Orthorhombic MgScGaSe4 from first principles

MgScGaSe4 was built from MgIn2Se4 (P-42m) by replacing In by Sc, then replacing 50% of the Sc by Ga in an ordered pattern.

Structure relaxed by HSE06 in the program VASP. Also run on that structure: MGGAC (VASP). Relaxed separately: r2SCAN (VASP) and the machine-learned potential SevenNet-0.

Computing times, on virtual CPUs of a shared Intel Xeon server
Method | k-points | One run
HSE06 (VASP) | 3×3×3 | 10 min on 2 CPUs
r2SCAN (VASP) | 4×4×4 | 2.7 min on 1 CPU
MGGAC (VASP) | 4×4×4 | 2.5 min on 1 CPU
LAK (VASP) | 4×4×4 | 3.4 min on 1 CPU
RS-DDH (VASP) | 2×2×2 | 3.5 min on 1 CPU
SevenNet-0 | n/a | under 1 s on 1 CPU
One run is the wall time to compute the 7-atom cell from scratch, at fixed geometry with those k-points, plus any analysis of its bands, orbitals and charges, which differs between methods. One run of RS-DDH (VASP) leaves out the run for its permittivity. Semilocal runs correct the energies, forces and stresses of HSE06 (VASP) for a coarse k-mesh, and a single run's time leaves them out.

MGGAC is a meta-GGA whose exchange comes from a model hole and depends on the kinetic energy density alone. The HSE06 k-mesh is coarse, which can put its gap about 0.05 eV off.

The crystal is orthorhombic (P222). Its primitive cell in fractional coordinates:
a, b, c = 5.39, 5.997, 5.981 Å; α, β, γ = 90°, 90°, 90°
Mg 0 0 0
Se 0.2737 0.2474 0.2518
Se 0.2737 0.7526 0.7482
Se 0.7263 0.7526 0.2518
Se 0.7263 0.2474 0.7482
Ga 0.5 0 0.5
Sc 0 0.5 0.5

Mg has 4 Se at 2.58 Å; Sc has 4 Se at 2.58 Å; Ga has 4 Se at 2.43 Å.

Property | HSE06 | r2SCAN | SevenNet-0 | MGGAC
Band gap (eV) | 2.15 | 1.51 | n/a | 2.01
Formation energy (eV/atom) | −1.223 | −1.239 | −1.068 | n/a
Volume per atom (Å³) | 27.62 | 27.48 | 28.08 | n/a
Bulk modulus (GPa) | 35 | 37 | 32 | n/a
Harmonic-mean electron mass (m_e) | n/a | 0.412 | n/a | 0.503
Harmonic-mean hole mass (m_e) | n/a | 1.37 | n/a | 1.31

In HSE06 the gap is indirect; the conduction edge is mainly Sc d and Ga s. PBEsol in the program VASP disagrees on the harmonic-mean hole mass, giving 1.72 m_e.

At 0 K, PBEsol in the program VASP finds no imaginary vibration at the zone centre. Its HSE06 energy of mixing from MgSc2Se4 and MgGa2Se4 in the P-42m structure is +16 meV/atom.